Relaxed structures: UPAs

In UPAs, every P atom was replaced by S, Se or Sb. Each began in the structure of UPAs, and the atoms and the lattice relaxed within its symmetry.

UPAs (P4/nmm), spin-polarized, relaxed in mBEEF (VASP) (doubtful):
{"group": "P4/nmm", "origin": 2, "cell": {"a": 3.814, "c": 7.911}, "sites": [["As", "2a", 0.25, 0.75, 0], ["P", "2c", 0.25, 0.25, 0.3592], ["U", "2c", 0.25, 0.25, 0.7075]]}

UPAs (P4/nmm), spin-polarized, relaxed in r2SCAN (our DFT code) (doubtful):
{"group": "P4/nmm", "origin": 2, "cell": {"a": 3.889, "c": 8.149}, "sites": [["As", "2a", 0.25, 0.75, 0], ["P", "2c", 0.25, 0.25, 0.3613], ["U", "2c", 0.25, 0.25, 0.7066]]}

USAs (P4/nmm), spin-polarized, relaxed in mBEEF (VASP):
{"group": "P4/nmm", "origin": 2, "cell": {"a": 3.861, "c": 8.323}, "sites": [["As", "2a", 0.25, 0.75, 0], ["S", "2c", 0.25, 0.25, 0.3697], ["U", "2c", 0.25, 0.25, 0.7194]]}

USbAs (P4/nmm), spin-polarized, relaxed in mBEEF (VASP):
{"group": "P4/nmm", "origin": 2, "cell": {"a": 4.073, "c": 8.284}, "sites": [["As", "2a", 0.25, 0.75, 0], ["Sb", "2c", 0.25, 0.25, 0.3682], ["U", "2c", 0.25, 0.25, 0.747]]}

USbAs (P4/nmm), spin-polarized, relaxed in r2SCAN (our DFT code) (doubtful):
{"group": "P4/nmm", "origin": 2, "cell": {"a": 4.209, "c": 8.458}, "sites": [["As", "2a", 0.25, 0.75, 0], ["Sb", "2c", 0.25, 0.25, 0.3652], ["U", "2c", 0.25, 0.25, 0.7444]]}
